Relaxed structures: HfSSe

In HfSSe, every Hf atom was replaced by Ge or Pt. Each began in the structure of HfSSe, and the atoms and the lattice relaxed within its symmetry.

HfSSe (P21/m), relaxed in PBE+D3(BJ) (VASP):
{"group": "P2_1/m", "cell": {"a": 5.976, "b": 3.656, "c": 6.327, "beta": 90.76}, "sites": [["Hf", "2e", 0.004, 0.75, 0.7451], ["S", "2e", 0.2411, 0.25, 0.5863], ["Se", "2e", 0.2675, 0.75, 0.0872]]}

HfSSe (P21/m), relaxed in LDA (SIESTA):
{"group": "P2_1/m", "cell": {"a": 5.814, "b": 3.608, "c": 6.241, "beta": 90.95}, "sites": [["Hf", "2e", 0.0035, 0.75, 0.7439], ["S", "2e", 0.2463, 0.25, 0.5875], ["Se", "2e", 0.272, 0.75, 0.0876]]}

PtSSe (P21/m), relaxed in LDA (SIESTA):
{"group": "P2_1/m", "cell": {"a": 4.735, "b": 3.645, "c": 6.314, "beta": 90.26}, "sites": [["Pt", "2e", 0.0062, 0.75, 0.7395], ["S", "2e", 0.2572, 0.25, 0.5816], ["Se", "2e", 0.272, 0.75, 0.0868]]}

PtSSe (P21/m), held on the lattice of HfSSe, relaxed in PBE+D3(BJ) (VASP):
{"group": "P2_1/m", "cell": {"a": 5.974, "b": 3.66, "c": 6.324, "beta": 90.74}, "sites": [["Pt", "2e", 0.0014, 0.75, 0.7429], ["S", "2e", 0.205, 0.25, 0.5856], ["Se", "2e", 0.2206, 0.75, 0.0864]]}
